Crystal record: Zr2MnB4 (Immm)

This crystal was modelled from Nb3B4 (Immm) by replacing Nb by Zr, then replacing 33.3% of the Zr by Mn in an ordered pattern.

How was it computed?
The geometry is from r2SCAN (our DFT code, 500 eV cutoff) under symmetry constraints. Values from the hybrid HSE06 (our DFT code) and PBEsol (our DFT code) follow a separate relaxation.

Computing times, on virtual CPUs of a shared AMD EPYC server
Method | k-points | One run
r2SCAN (our DFT code) | 11×11×11 | 2.3 min on 1 CPU
PBEsol (our DFT code) | 11×11×11 | 71 s on 1 CPU
r2SCAN+rVV10 (our DFT code) | 11×11×11 | 65 s on 1 CPU
HSE06 (our DFT code) | 9×9×9 | 49 s on 8 CPUs
PBEsol+DMFT (w2dynamics) | 12×12×12 | not given
One run is the wall time to compute the 7-atom cell from scratch, at fixed geometry with those k-points, plus any analysis of its bands, orbitals and charges, which differs between methods. DMFT's k-points and times are for primitive cells, which can have fewer atoms, and one run covers its bands and all the iterations of its loop.

r2SCAN tends to overstate a metal's moments. The formation energy's elemental references include antiferromagnetic fcc Mn. HSE06 tends to make a metal's bands too wide and its moments too large, so a GGA is often nearer to measurement. Bulk Zr2MnB4 was computed with parallel spins. At its relaxed geometry under PBEsol, one antiparallel start ends within 15 meV per magnetic atom, so the true order is left open. That test may not hold for r2SCAN, which finds much larger moments.

Where are the atoms?
The crystal is orthorhombic, Immm (No. 71), with a = 3.156 Å, b = 3.468 Å, c = 14.419 Å. Its sites are B 4i (0, 0, 0.4409), 4j (0, 1/2, 0.1196); Mn 2a (0, 0, 0); Zr 4j (1/2, 0, 0.1787).

What does the calculation predict?
Formation energy (eV/atom): r2SCAN gives −0.517, PBEsol gives −0.509
Spin moment per atom (μB): r2SCAN gives 0.37, HSE06 gives 0.49, PBEsol gives 0.23
Volume per atom (Å³): r2SCAN gives 11.27, PBEsol gives 10.71
Bulk modulus (GPa): PBEsol gives 190

It has no band gap in r2SCAN, and the states at the Fermi level are mainly Zr d and Mn d. It has none in HSE06 either. r2SCAN-L in the program VASP has no result, as it failed a test of convergence. The machine-learned potential MACE-MPA-0 has no result, as it relaxes the crystal to another structure. Dynamical mean-field theory (PBEsol+DMFT in w2dynamics; U = 6 eV and J = 0.76 eV on Mn d) describes the paramagnet at 600 K. Such results depend on U and J. The paramagnet is a metal whose quasiparticles are damped, so its mass enhancement is rough. It has a mass enhancement of 3.5 and unscreened d moments of up to 2.0 μB.

What is known of its stability?
At 0 K, r2SCAN finds no imaginary vibration at the zone centre. Its r2SCAN energy of mixing from Zr3B4 and Mn3B4 in the Immm structure is +204 meV/atom.